Relaxed structures: AlSe

A uniaxial stress strained a sheet of AlSe along a shortest lattice vector. Positive strain is tensile. The atoms and the rest of the lattice relaxed, so that the only stress is the imposed one.

A sheet of AlSe, relaxed in PBEsol+D3(BJ) (VASP):
4
Lattice="-1.8474 -4.936 0 3.6948 0 0 0 0 16.1279" pbc="T T F"
Se 0 -2.798 6.439
Al 1.847 -3.701 7.765
Al 0 -1.235 8.362
Se 1.847 -2.138 9.689

A sheet of AlSe, relaxed in LDA (SIESTA):
4
Lattice="-1.8565 -4.9887 0 3.713 0 0 0 0 16.1279" pbc="T T F"
Se 0 -2.839 6.461
Al 1.857 -3.755 7.774
Al 0 -1.234 8.354
Se 1.856 -2.149 9.667

A sheet of AlSe, -0.75% uniaxial strain along a shortest lattice vector, relaxed in r2SCAN (VASP):
4
Lattice="-1.8677 -4.9929 0 3.7355 0 0 0 0 16.1279" pbc="T T F"
Se 0 -2.847 6.468
Al 1.868 -3.748 7.768
Al 0 -1.245 8.36
Se 1.868 -2.145 9.66

A sheet of AlSe, -0.75% uniaxial strain along a shortest lattice vector, relaxed in PBEsol (GPAW):
4
Lattice="-1.85 -4.9995 0 3.7 0 0 0 0 16.1279" pbc="T T F"
Se 0 -2.838 6.446
Al 1.85 -3.752 7.773
Al 0 -1.247 8.354
Se 1.85 -2.161 9.681

A sheet of AlSe, -0.75% uniaxial strain along a shortest lattice vector, relaxed in PBEsol+D3(BJ) (VASP):
4
Lattice="-1.8334 -4.9392 0 3.6668 0 0 0 0 16.1279" pbc="T T F"
Se 0 -2.792 6.434
Al 1.833 -3.704 7.766
Al 0 -1.235 8.362
Se 1.833 -2.147 9.694

A sheet of AlSe, -0.75% uniaxial strain along a shortest lattice vector, relaxed in LDA (SIESTA):
4
Lattice="-1.8425 -4.9913 0 3.6851 0 0 0 0 16.1279" pbc="T T F"
Se 0 -2.834 6.455
Al 1.843 -3.757 7.774
Al 0 -1.234 8.354
Se 1.843 -2.158 9.673

A sheet of AlSe, +0.75% uniaxial strain along a shortest lattice vector, relaxed in r2SCAN (VASP):
4
Lattice="-1.896 -4.9867 0 3.7919 0 0 0 0 16.1279" pbc="T T F"
Se 0 -2.858 6.48
Al 1.896 -3.743 7.768
Al 0 -1.244 8.36
Se 1.896 -2.129 9.648

A sheet of AlSe, +0.75% uniaxial strain along a shortest lattice vector, relaxed in PBEsol (GPAW):
4
Lattice="-1.878 -4.9932 0 3.7559 0 0 0 0 16.1279" pbc="T T F"
Se 0 -2.849 6.459
Al 1.878 -3.747 7.773
Al 0 -1.246 8.355
Se 1.878 -2.144 9.669

A sheet of AlSe, +0.75% uniaxial strain along a shortest lattice vector, relaxed in PBEsol+D3(BJ) (VASP):
4
Lattice="-1.8611 -4.933 0 3.7222 0 0 0 0 16.1279" pbc="T T F"
Se 0 -2.803 6.445
Al 1.861 -3.699 7.765
Al 0 -1.234 8.363
Se 1.861 -2.13 9.683

A sheet of AlSe, +0.75% uniaxial strain along a shortest lattice vector, relaxed in LDA (SIESTA):
4
Lattice="-1.8704 -4.9862 0 3.7408 0 0 0 0 16.1279" pbc="T T F"
Se 0 -2.845 6.467
Al 1.87 -3.753 7.773
Al 0 -1.233 8.354
Se 1.87 -2.141 9.661

A sheet of AlSe, +1.5% uniaxial strain along a shortest lattice vector, relaxed in r2SCAN (VASP):
4
Lattice="-1.9101 -4.9838 0 3.8201 0 0 0 0 16.1279" pbc="T T F"
Se 0 -2.864 6.487
Al 1.91 -3.74 7.769
Al 0 -1.244 8.359
Se 1.91 -2.12 9.641

A sheet of AlSe, +1.5% uniaxial strain along a shortest lattice vector, relaxed in PBEsol (GPAW):
4
Lattice="-1.8919 -4.9901 0 3.7839 0 0 0 0 16.1279" pbc="T T F"
Se 0 -2.855 6.465
Al 1.892 -3.744 7.774
Al 0 -1.246 8.354
Se 1.892 -2.135 9.663

A sheet of AlSe, +1.5% uniaxial strain along a shortest lattice vector, relaxed in PBEsol+D3(BJ) (VASP):
4
Lattice="-1.875 -4.9299 0 3.7499 0 0 0 0 16.1279" pbc="T T F"
Se 0 -2.809 6.451
Al 1.875 -3.696 7.765
Al 0 -1.234 8.363
Se 1.875 -2.121 9.677

A sheet of AlSe, +1.5% uniaxial strain along a shortest lattice vector, relaxed in LDA (SIESTA):
4
Lattice="-1.8843 -4.984 0 3.7686 0 0 0 0 16.1279" pbc="T T F"
Se 0 -2.851 6.474
Al 1.884 -3.751 7.774
Al 0 -1.233 8.354
Se 1.884 -2.133 9.654

A sheet of AlSe, +1.5% uniaxial strain along a shortest lattice vector, other dimensions held, relaxed in r2SCAN (VASP):
4
Lattice="-1.9101 -4.99 0 3.8201 0 0 0 0 16.1279" pbc="T T F"
Se 0 -2.868 6.488
Al 1.91 -3.745 7.77
Al 0 -1.245 8.358
Se 1.91 -2.122 9.64

A sheet of AlSe, +1.5% uniaxial strain along a shortest lattice vector, other dimensions held, relaxed in PBEsol (GPAW):
4
Lattice="-1.8919 -4.9963 0 3.7839 0 0 0 0 16.1279" pbc="T T F"
Se 0 -2.859 6.466
Al 1.892 -3.749 7.775
Al 0 -1.247 8.353
Se 1.892 -2.137 9.662

A sheet of AlSe, +1.5% uniaxial strain along a shortest lattice vector, other dimensions held, relaxed in PBEsol+D3(BJ) (VASP):
4
Lattice="-1.875 -4.936 0 3.7499 0 0 0 0 16.1279" pbc="T T F"
Se 0 -2.813 6.452
Al 1.875 -3.701 7.766
Al 0 -1.235 8.362
Se 1.875 -2.123 9.676

A sheet of AlSe, +1.5% uniaxial strain along a shortest lattice vector, other dimensions held, relaxed in LDA (SIESTA):
4
Lattice="-1.8843 -4.9887 0 3.7686 0 0 0 0 16.1279" pbc="T T F"
Se 0 -2.854 6.475
Al 1.884 -3.755 7.774
Al 0 -1.234 8.353
Se 1.884 -2.134 9.653
